Relaxed structures: Li3CuCl4

In Li3CuCl4, one Cl atom in 16 (site 4 of 4) was replaced by O, Br or Te. All runs used one cell of 32 atoms, in which the atoms and the lattice relaxed.

Li3CuCl4 (R3m), relaxed in r2SCAN:
{"group": "R3m", "cell": {"a": 3.845, "c": 37.543}, "sites": [["Cl", "3a", 0, 0, 0.0631], ["Cl", "3a", 0, 0, 0.3124], ["Cl", "3a", 0, 0, 0.5614], ["Cl", "3a", 0, 0, 0.8111], ["Cu", "3a", 0, 0, 0.7491], ["Li", "3a", 0, 0, 0.0001], ["Li", "3a", 0, 0, 0.2493], ["Li", "3a", 0, 0, 0.4982]]}

Li3CuCl4 (R3m), relaxed in r2SCAN+rVV10:
{"group": "R3m", "cell": {"a": 3.821, "c": 37.29}, "sites": [["Cl", "3a", 0, 0, 0.1888], ["Cl", "3a", 0, 0, 0.4386], ["Cl", "3a", 0, 0, 0.6875], ["Cl", "3a", 0, 0, 0.937], ["Cu", "3a", 0, 0, 0.2509], ["Li", "3a", 0, 0, 0.5018], ["Li", "3a", 0, 0, 0.7507], ["Li", "3a", 0, 0, 0]]}

O substituting for Cl (site 4 of 4) in Li3CuCl4 (R3m), 1 in 16, spin-polarized, relaxed in r2SCAN:
{"group": "R3m", "cell": {"a": 7.577, "c": 37.404}, "sites": [["Cl", "3a", 0, 0, 0.0627], ["Cl", "3a", 0, 0, 0.3117], ["Cl", "3a", 0, 0, 0.5616], ["Cl", "9b", 0.0001, 0.5, 0.3123], ["Cl", "9b", 0.0037, 0.5018, 0.8115], ["Cl", "9b", 0.0043, 0.5022, 0.5596], ["Cl", "9b", 0.1718, 0.3436, 0.3976], ["Cu", "3a", 0, 0, 0.764], ["Cu", "9b", 0.1693, 0.3386, 0.0839], ["Li", "3a", 0, 0, 0.2455], ["Li", "3a", 0, 0, 0.4984], ["Li", "3a", 0, 0, 0.9991], ["Li", "9b", 0, 0.5, 0.9995], ["Li", "9b", 0.0644, 0.5322, 0.495], ["Li", "9b", 0.1679, 0.3359, 0.5817], ["O", "3a", 0, 0, 0.8126]]}

O substituting for Cl (site 4 of 4) in Li3CuCl4 (R3m), 1 in 16, spin-polarized, relaxed in PBEsol:
{"group": "R3m", "cell": {"a": 7.52, "c": 37.17}, "sites": [["Cl", "3a", 0, 0, 0.0634], ["Cl", "3a", 0, 0, 0.3114], ["Cl", "3a", 0, 0, 0.5613], ["Cl", "9b", 0.0002, 0.5001, 0.3124], ["Cl", "9b", 0.0043, 0.5021, 0.5593], ["Cl", "9b", 0.0047, 0.5023, 0.8113], ["Cl", "9b", 0.1713, 0.3426, 0.3982], ["Cu", "3a", 0, 0, 0.7634], ["Cu", "9b", 0.169, 0.3381, 0.0838], ["Li", "3a", 0, 0, 0.2454], ["Li", "3a", 0, 0, 0.4981], ["Li", "3a", 0, 0, 0.9996], ["Li", "9b", 0.0008, 0.5004, 0], ["Li", "9b", 0.0632, 0.5316, 0.4945], ["Li", "9b", 0.168, 0.3361, 0.5818], ["O", "3a", 0, 0, 0.8122]]}

O substituting for Cl (site 4 of 4) in Li3CuCl4 (R3m), 1 in 16, spin-polarized, relaxed in r2SCAN+rVV10:
{"group": "R3m", "cell": {"a": 7.526, "c": 37.152}, "sites": [["Cl", "3a", 0, 0, 0.0626], ["Cl", "3a", 0, 0, 0.3117], ["Cl", "3a", 0, 0, 0.5615], ["Cl", "9b", 0.0001, 0.5001, 0.3122], ["Cl", "9b", 0.0039, 0.5019, 0.5596], ["Cl", "9b", 0.0046, 0.5023, 0.8116], ["Cl", "9b", 0.1722, 0.3444, 0.3975], ["Cu", "3a", 0, 0, 0.7638], ["Cu", "9b", 0.1694, 0.3389, 0.0838], ["Li", "3a", 0, 0, 0.2457], ["Li", "3a", 0, 0, 0.4984], ["Li", "3a", 0, 0, 0.9991], ["Li", "9b", 0, 0.5, 0.9995], ["Li", "9b", 0.0635, 0.5317, 0.4951], ["Li", "9b", 0.168, 0.3359, 0.5817], ["O", "3a", 0, 0, 0.8128]]}

Br substituting for Cl (site 4 of 4) in Li3CuCl4 (R3m), 1 in 16, relaxed in r2SCAN:
{"group": "R3m", "cell": {"a": 7.718, "c": 37.703}, "sites": [["Br", "3a", 0, 0, 0.8109], ["Cl", "3a", 0, 0, 0.0632], ["Cl", "3a", 0, 0, 0.3128], ["Cl", "3a", 0, 0, 0.5611], ["Cl", "9b", 0.0026, 0.5013, 0.0625], ["Cl", "9b", 0.1667, 0.3334, 0.6457], ["Cl", "9b", 0.1668, 0.3335, 0.1441], ["Cl", "9b", 0.1679, 0.3357, 0.8956], ["Cu", "3a", 0, 0, 0.7458], ["Cu", "9b", 0.0001, 0.5001, 0.7489], ["Li", "3a", 0, 0, 0.0001], ["Li", "3a", 0, 0, 0.2505], ["Li", "3a", 0, 0, 0.498], ["Li", "9b", 0.0006, 0.5003, 0.2494], ["Li", "9b", 0.1668, 0.3336, 0.3331], ["Li", "9b", 0.1735, 0.347, 0.8329]]}

Br substituting for Cl (site 4 of 4) in Li3CuCl4 (R3m), 1 in 16, relaxed in PBEsol:
{"group": "R3m", "cell": {"a": 7.656, "c": 37.468}, "sites": [["Br", "3a", 0, 0, 0.8107], ["Cl", "3a", 0, 0, 0.0637], ["Cl", "3a", 0, 0, 0.3131], ["Cl", "3a", 0, 0, 0.5608], ["Cl", "9b", 0.0022, 0.5011, 0.0631], ["Cl", "9b", 0.1667, 0.3334, 0.6457], ["Cl", "9b", 0.1668, 0.3336, 0.1435], ["Cl", "9b", 0.168, 0.3359, 0.8954], ["Cu", "3a", 0, 0, 0.746], ["Cu", "9b", 0.0001, 0.5001, 0.7486], ["Li", "3a", 0, 0, 0.0005], ["Li", "3a", 0, 0, 0.2507], ["Li", "3a", 0, 0, 0.4975], ["Li", "9b", 0.0008, 0.5004, 0.2494], ["Li", "9b", 0.167, 0.3339, 0.3336], ["Li", "9b", 0.1739, 0.3478, 0.8327]]}

Br substituting for Cl (site 4 of 4) in Li3CuCl4 (R3m), 1 in 16, relaxed in r2SCAN+rVV10:
{"group": "R3m", "cell": {"a": 7.668, "c": 37.448}, "sites": [["Br", "3a", 0, 0, 0.8109], ["Cl", "3a", 0, 0, 0.0631], ["Cl", "3a", 0, 0, 0.3129], ["Cl", "3a", 0, 0, 0.5612], ["Cl", "9b", 0.0028, 0.5014, 0.0623], ["Cl", "9b", 0.1667, 0.3335, 0.6457], ["Cl", "9b", 0.1668, 0.3337, 0.1442], ["Cl", "9b", 0.1678, 0.3357, 0.8956], ["Cu", "3a", 0, 0, 0.7456], ["Cu", "9b", 0.0002, 0.5001, 0.7489], ["Li", "3a", 0, 0, 0.0001], ["Li", "3a", 0, 0, 0.2506], ["Li", "3a", 0, 0, 0.498], ["Li", "9b", 0.0007, 0.5003, 0.2494], ["Li", "9b", 0.1668, 0.3336, 0.333], ["Li", "9b", 0.1735, 0.3471, 0.8329]]}

Te substituting for Cl (site 4 of 4) in Li3CuCl4 (R3m), 1 in 16, spin-polarized, relaxed in r2SCAN:
{"group": "R3m", "cell": {"a": 7.743, "c": 38.177}, "sites": [["Cl", "3a", 0, 0, 0.4401], ["Cl", "3a", 0, 0, 0.6859], ["Cl", "3a", 0, 0, 0.9374], ["Cl", "9b", 0.0001, 0.5001, 0.6885], ["Cl", "9b", 0.0099, 0.5049, 0.4358], ["Cl", "9b", 0.1672, 0.3344, 0.5241], ["Cl", "9b", 0.168, 0.3361, 0.2727], ["Cu", "3a", 0, 0, 0.2497], ["Cu", "9b", 0.0051, 0.5025, 0.2518], ["Li", "3a", 0, 0, 0.0004], ["Li", "3a", 0, 0, 0.5032], ["Li", "3a", 0, 0, 0.7467], ["Li", "9b", 0.002, 0.501, 0.0016], ["Li", "9b", 0.0361, 0.5181, 0.4977], ["Li", "9b", 0.1673, 0.3346, 0.0848], ["Te", "3a", 0, 0, 0.1868]]}

Te substituting for Cl (site 4 of 4) in Li3CuCl4 (R3m), 1 in 16, spin-polarized, relaxed in PBEsol:
{"group": "R3m", "cell": {"a": 7.667, "c": 37.962}, "sites": [["Cl", "3a", 0, 0, 0.4406], ["Cl", "3a", 0, 0, 0.6854], ["Cl", "3a", 0, 0, 0.9369], ["Cl", "9b", 0.0001, 0.5, 0.6885], ["Cl", "9b", 0.0101, 0.505, 0.436], ["Cl", "9b", 0.1673, 0.3345, 0.5249], ["Cl", "9b", 0.1681, 0.3363, 0.272], ["Cu", "3a", 0, 0, 0.2502], ["Cu", "9b", 0.0041, 0.5021, 0.2522], ["Li", "3a", 0, 0, 0.0001], ["Li", "3a", 0, 0, 0.5037], ["Li", "3a", 0, 0, 0.7463], ["Li", "9b", 0.0025, 0.5013, 0.001], ["Li", "9b", 0.0377, 0.5189, 0.4977], ["Li", "9b", 0.1676, 0.3351, 0.0848], ["Te", "3a", 0, 0, 0.1869]]}

Te substituting for Cl (site 4 of 4) in Li3CuCl4 (R3m), 1 in 16, spin-polarized, relaxed in r2SCAN+rVV10:
{"group": "R3m", "cell": {"a": 7.689, "c": 37.934}, "sites": [["Cl", "3a", 0, 0, 0.0625], ["Cl", "3a", 0, 0, 0.3144], ["Cl", "3a", 0, 0, 0.5598], ["Cl", "9b", 0.0009, 0.5005, 0.8092], ["Cl", "9b", 0.0022, 0.5011, 0.0604], ["Cl", "9b", 0.1668, 0.3336, 0.6448], ["Cl", "9b", 0.1717, 0.3434, 0.8976], ["Cu", "3a", 0, 0, 0.7501], ["Cu", "9b", 0.1693, 0.3386, 0.0814], ["Li", "3a", 0, 0, 0.2536], ["Li", "3a", 0, 0, 0.4968], ["Li", "3a", 0, 0, 0.9996], ["Li", "9b", 0.0015, 0.5007, 0.2486], ["Li", "9b", 0.1679, 0.3359, 0.3317], ["Li", "9b", 0.1852, 0.3705, 0.8359], ["Te", "3a", 0, 0, 0.8134]]}
